Relaxed structures: Ti2CN

In Ti2CN, every Ti atom was replaced by Cr or Hf. Each began in the structure of Ti2CN, and the atoms and the lattice relaxed within its symmetry.

Cr2CN (P4/mmm), spin-polarized, not the ground state, relaxed in PBE:
{"group": "P4/mmm", "cell": {"a": 2.897, "c": 4.129}, "sites": [["C", "1c", 0.5, 0.5, 0], ["Cr", "1a", 0, 0, 0], ["Cr", "1d", 0.5, 0.5, 0.5], ["N", "1b", 0, 0, 0.5]]}

Hf2CN (P4/mmm), held on the lattice of Ti2CN, relaxed in PBE:
{"group": "P4/mmm", "cell": {"a": 3.031, "c": 4.288}, "sites": [["C", "1c", 0.5, 0.5, 0], ["Hf", "1a", 0, 0, 0], ["Hf", "1d", 0.5, 0.5, 0.5], ["N", "1b", 0, 0, 0.5]]}
